Relaxed structures: Ba3Lu4O9

In Ba3Lu4O9, every Lu atom was replaced by Sc or In. Each began in the structure of Ba3Lu4O9, and the atoms and the lattice relaxed within its symmetry.

Ba3In4O9 (R3), relaxed in PBEsol:
{"group": "R3", "cell": {"a": 5.894, "c": 24.396}, "sites": [["Ba", "3a", 0, 0, 0.0001], ["Ba", "3a", 0, 0, 0.1611], ["Ba", "3a", 0, 0, 0.5818], ["In", "3a", 0, 0, 0.2985], ["In", "3a", 0, 0, 0.4212], ["In", "3a", 0, 0, 0.7389], ["In", "3a", 0, 0, 0.862], ["O", "9b", 0.0003, 0.5434, 0.5805], ["O", "9b", 0.0146, 0.4453, 0.0242], ["O", "9b", 0.1164, 0.7672, 0.4686]]}

Ba3Sc4O9 (R3), held on the lattice of Ba3Lu4O9, relaxed in r2SCAN:
{"group": "R3", "cell": {"a": 5.999, "c": 24.866}, "sites": [["Ba", "3a", 0, 0, 0.1628], ["Ba", "3a", 0, 0, 0.5875], ["Ba", "3a", 0, 0, 0.9987], ["O", "9b", 0.0015, 0.5, 0.58], ["O", "9b", 0.0115, 0.4857, 0.023], ["O", "9b", 0.1515, 0.8025, 0.4673], ["Sc", "3a", 0, 0, 0.2997], ["Sc", "3a", 0, 0, 0.4244], ["Sc", "3a", 0, 0, 0.7374], ["Sc", "3a", 0, 0, 0.8621]]}

Ba3Sc4O9 (R3), held on the lattice of Ba3Lu4O9, relaxed in PBEsol:
{"group": "R3", "cell": {"a": 5.96, "c": 24.743}, "sites": [["Ba", "3a", 0, 0, 0.1635], ["Ba", "3a", 0, 0, 0.5886], ["Ba", "3a", 0, 0, 0.998], ["O", "9b", 0.0015, 0.5001, 0.58], ["O", "9b", 0.0105, 0.4836, 0.0228], ["O", "9b", 0.1479, 0.7987, 0.4672], ["Sc", "3a", 0, 0, 0.2999], ["Sc", "3a", 0, 0, 0.4248], ["Sc", "3a", 0, 0, 0.7371], ["Sc", "3a", 0, 0, 0.8617]]}
